Pb2Zn2Se3Te (Pm)

This crystal was modelled from Cd2Zn2Se3Te (Pm; itself made from CdSe by substitution) by replacing Cd by Pb.

GPAW relaxed the cell in PBEsol, with GPAW's PBE PAW data sets, plane waves to 550 eV, Gaussian smearing of 0.02 eV. That geometry also served for the hybrid HSE06 (VASP) and PBE+U (VASP; U = 5 eV on Zn d).

Computing times, on virtual CPUs of a shared server
Method | k-points | One run
PBEsol (GPAW) | 4×6×4 | 2.8 min on 4 CPUs
PBE+U (VASP) | 4×6×4 | not given
r2SCAN (VASP) | 4×6×4 | not given
HSE06 (VASP) | 2×4×2 | not given
One run is the wall time to compute the 8-atom cell from scratch, at fixed geometry with those k-points, plus any analysis of its bands, orbitals and charges, which differs between methods.

An atom moved by 0.8 Å as the cell relaxed, so its bonds may not be those that it was built with. The cell's proportions changed by 41% as it relaxed. Spin-orbit coupling is left out of the properties listed below, though the crystal holds Pb and Te.

data_Pb2Zn2Se3Te
_symmetry_space_group_name_H-M 'Pm'
_symmetry_Int_Tables_number 6
_cell_length_a 7.201
_cell_length_b 4.164
_cell_length_c 7.809
_cell_angle_alpha 90
_cell_angle_beta 107.79
_cell_angle_gamma 90
loop_
_atom_site_label
_atom_site_fract_x
_atom_site_fract_y
_atom_site_fract_z
Zn1 0.4101 0 0.9934
Zn2 0.8804 0.5 0.0009
Se1 0.2869 0 0.6638
Se2 0.7683 0 0.1171
Se3 0.7834 0.5 0.6737
Pb1 0.0472 0.5 0.4662
Pb2 0.5543 0 0.4602
Te1 0.2695 0.5 0.1213

Band gap (eV): PBEsol gives 0.61, HSE06 gives 1.29, PBE+U gives 0.77
Formation energy (eV/atom): PBEsol gives −0.453
Volume per atom (Å³): PBEsol gives 27.87
Harmonic-mean electron mass (m_e): PBEsol gives 0.218, PBE+U gives 0.229

In PBEsol the gap is indirect. Local-orbital vdW-DF in the program SIESTA disagrees on the volume per atom, giving 32.16 Å³.

At 0 K, the machine-learned potential PET-OMAD-S finds no imaginary vibration in a supercell of 16 atoms.